W3Mo5N8 (P3m1)

The starting structure is that of MoN (P6_3mc), with 3/8 of the Mo replaced by W in one ordered arrangement.

Method
The geometry is from PBE (Quantum ESPRESSO, 50 Ry cutoff) under symmetry constraints. Values from the machine-learned potential PET-OMat-S follow a separate relaxation.

Computing times, on virtual CPUs of a shared server
Method | k-points | One run
PBE (Quantum ESPRESSO) | 6×6×5 | 3.3 min on 8 CPUs
revTPSS (VASP) | 6×6×5 | not given
PET-OMat-S | n/a | under 1 s on 1 CPU
One run is the wall time to compute the 16-atom cell from scratch, at fixed geometry with those k-points, plus any analysis of its bands, orbitals and charges, which differs between methods.

The density of states is a broadened average over interpolated bands, and can be 20% or more from the value at the Fermi level itself. A review of the runs doubts the density of states, as the average over energy may be far from the value at the Fermi level itself, and can even change the other way.

Structure
The crystal is trigonal (P3m1). Its primitive cell in POSCAR format:
W3Mo5N8
1.0
-2.8731 -4.9764 0
5.7462 0 0
0 0 5.6932
N Mo W
8 5 3
Direct
0.8315 0.1685 0.7497
0.667 0.8335 0.2474
0.1665 0.333 0.2474
0.8315 0.663 0.7497
0.337 0.1685 0.7497
0.1665 0.8335 0.2474
0.6667 0.3333 0.2179
0.3333 0.6667 0.7192
0.5118 0.4882 0.4923
0.5118 0.0236 0.4923
0.9764 0.4882 0.4923
0 0 0.4863
0 0 0.9865
0.0219 0.511 0.9919
0.489 0.9781 0.9919
0.489 0.511 0.9919

Stability
At 0 K, PET-OMat-S finds it unstable, with imaginary vibration at the zone centre (down to 49i cm⁻¹).

Properties
Property | PBE | PET-OMat-S
Formation energy (eV/atom) | −0.349 | −0.417
Volume per atom (Å³) | 10.18 | 10.17
Density of states within 0.4 eV of E_F (states/eV per atom) | 0.40 | n/a

It has no band gap in PBE, and the states at the Fermi level are mainly Mo d and W d.